Sc2TaNbO8 (Cm)

Sc2TaNbO8 was modelled from Al2TaNbO8 (Cm; itself made from AlTaO4 by substitution) by replacing Al by Sc.

VASP relaxed the cell in PBEsol, with PBE PAW potentials (O, Sc_sv, Nb_sv, Ta_pv), a 520 eV cutoff, Gaussian smearing of 0.02 eV. That geometry also served for RPBE (GPAW). A copy was also relaxed with the machine-learned potential MACE-MPA-0+D3(BJ).

Computing times, on virtual CPUs of a shared server
Method | k-points | One run
PBEsol (VASP) | 7×7×4 | not given
RPBE (GPAW) | 7×7×4 | 13 min on 4 CPUs
MACE-MPA-0+D3(BJ) | n/a | under 1 s on 1 CPU
One run is the wall time to compute the 12-atom cell from scratch, at fixed geometry with those k-points, plus any analysis of its bands, orbitals and charges, which differs between methods.

Property | Method and value
Band gap (eV) | PBEsol gives 3.32, RPBE gives 3.41
Formation energy (eV/atom) | PBEsol gives −3.225, MACE-MPA-0+D3(BJ) gives −3.280
Volume per atom (Å³) | PBEsol gives 13.62, MACE-MPA-0+D3(BJ) gives 13.92
Bulk modulus (GPa) | MACE-MPA-0+D3(BJ) gives 156

In PBEsol the gap is indirect; the valence edge is mainly O p; the conduction edge is mainly Nb d and Sc d. mBJ in the program VASP has no result, as it failed a test of convergence.

At 0 K, MACE-MPA-0+D3(BJ) finds no imaginary vibration at the zone centre.

The crystal is monoclinic (Cm). Its primitive cell in POSCAR format:
Sc2TaNbO8
1.0
6.4314 -1.9485 0.0369
6.4314 1.9485 0.0369
-2.0463 0 6.5071
O Sc Nb Ta
8 2 1 1
Direct
0.63 0.63 0.1978
0.3708 0.3708 0.8035
0.0527 0.0527 0.8666
0.9477 0.9477 0.1307
0.8639 0.8639 0.5054
0.1355 0.1355 0.4929
0.7499 0.7499 0.8539
0.25 0.25 0.1442
0.1972 0.1972 0.8012
0.8023 0.8023 0.2017
0.1022 0.1022 0.2161
0.8978 0.8978 0.786